Relaxed structures: NiGa2S4

A uniaxial stress strained NiGa2S4 along [010]. Positive strain is tensile. Indices refer to the conventional cell of the ordered crystal (C2/m). The atoms and the rest of the lattice relaxed, so that the only stress is the imposed one.

NiGa2S4 (C2/m), +0.5% uniaxial strain along [010], spin-polarized, relaxed in rev-vdW-DF2 (VASP):
{"group": "C2/m", "cell": {"a": 6.263, "b": 3.631, "c": 12.001, "beta": 90.22}, "sites": [["Ga", "4i", 0.1643, 0.5, 0.7822], ["Ni", "2c", 0, 0, 0.5], ["S", "4i", 0.1684, 0.5, 0.1298], ["S", "4i", 0.1692, 0.5, 0.596]]}

NiGa2S4 (C2/m), +1% uniaxial strain along [010], spin-polarized, relaxed in rev-vdW-DF2 (VASP):
{"group": "C2/m", "cell": {"a": 6.255, "b": 3.65, "c": 11.988, "beta": 90.2}, "sites": [["Ga", "4i", 0.1641, 0.5, 0.7823], ["Ni", "2c", 0, 0, 0.5], ["S", "4i", 0.169, 0.5, 0.5959], ["S", "4i", 0.1693, 0.5, 0.1299]]}

NiGa2S4 (C2/m), +1.5% uniaxial strain along [010], spin-polarized, relaxed in rev-vdW-DF2 (VASP):
{"group": "C2/m", "cell": {"a": 6.247, "b": 3.668, "c": 11.975, "beta": 90.18}, "sites": [["Ga", "4i", 0.1641, 0.5, 0.7824], ["Ni", "2c", 0, 0, 0.5], ["S", "4i", 0.1689, 0.5, 0.5959], ["S", "4i", 0.17, 0.5, 0.13]]}

NiGa2S4 (C2/m), +1.5% uniaxial strain along [010], other dimensions held, spin-polarized, relaxed in rev-vdW-DF2 (VASP):
{"group": "C2/m", "cell": {"a": 6.272, "b": 3.668, "c": 12.011, "beta": 90.2}, "sites": [["Ga", "4i", 0.1639, 0.5, 0.7816], ["Ni", "2c", 0, 0, 0.5], ["S", "4i", 0.1691, 0.5, 0.5956], ["S", "4i", 0.1697, 0.5, 0.1312]]}
